Relaxed structures: BiF5

In BiF5, one Bi atom in 4 was replaced by Mo, Hf or Ir. All runs used one cell of 24 atoms, in which the atoms and the lattice relaxed.

Mo substituting for Bi in BiF5 (I4/m), 1 in 4, spin-polarized, relaxed in PBE+D3(BJ) (GPAW):
{"group": "I4/m", "cell": {"a": 9.243, "c": 8.728}, "sites": [["Bi", "2b", 0, 0, 0.5], ["Bi", "4d", 0, 0.5, 0.25], ["F", "4c", 0, 0.5, 0], ["F", "4e", 0, 0, 0.2153], ["F", "8h", 0.093, 0.1739, 0], ["F", "8h", 0.1039, 0.1987, 0.5], ["F", "16i", 0.0897, 0.6965, 0.246], ["Mo", "2a", 0, 0, 0]]}

Hf substituting for Bi in BiF5 (I4/m), 1 in 4, spin-polarized, relaxed in PBE+D3(BJ) (GPAW):
24
Lattice="6.7273 -0.0614 -4.2732 -0.0614 6.6437 4.2732 0.0614 -6.6437 4.2732" pbc="T T T"
F 5.812 -5.113 0.015
F 4.874 -0.697 0.015
Hf 0.245 -0.131 0.015
F 1.891 0.843 0.015
F 6.17 1.789 0.015
F 2.74 -1.442 1.992
F 3.887 1.426 1.998
F 0.09 -0.059 2.107
F 1.369 2.722 2.124
Bi 3.269 3.304 2.147
F 5.165 3.919 2.14
F 1.43 -3.922 2.179
Bi 3.331 -3.339 2.155
F 5.226 -2.724 2.163
F 3.948 -5.218 2.305
F 2.679 5.202 2.311
F 3.357 -3.06 4.288
F 0.637 -1.941 4.288
F 4.874 -0.285 4.288
Bi 0.043 -0.041 4.288
F 1.943 0.548 4.288
F 3.321 3.152 4.288
F 0.531 4.634 4.288
F 0.09 -0.059 6.469

Ir substituting for Bi in BiF5 (I4/m), 1 in 4, spin-polarized, relaxed in PBE+D3(BJ) (GPAW):
{"group": "I4/m", "cell": {"a": 9.349, "c": 8.564}, "sites": [["Bi", "2b", 0, 0, 0.5], ["Bi", "4d", 0, 0.5, 0.25], ["F", "4c", 0, 0.5, 0], ["F", "4e", 0, 0, 0.229], ["F", "8h", 0.0917, 0.1775, 0], ["F", "8h", 0.0998, 0.1907, 0.5], ["F", "16i", 0.097, 0.6894, 0.2501], ["Ir", "2a", 0, 0, 0]]}
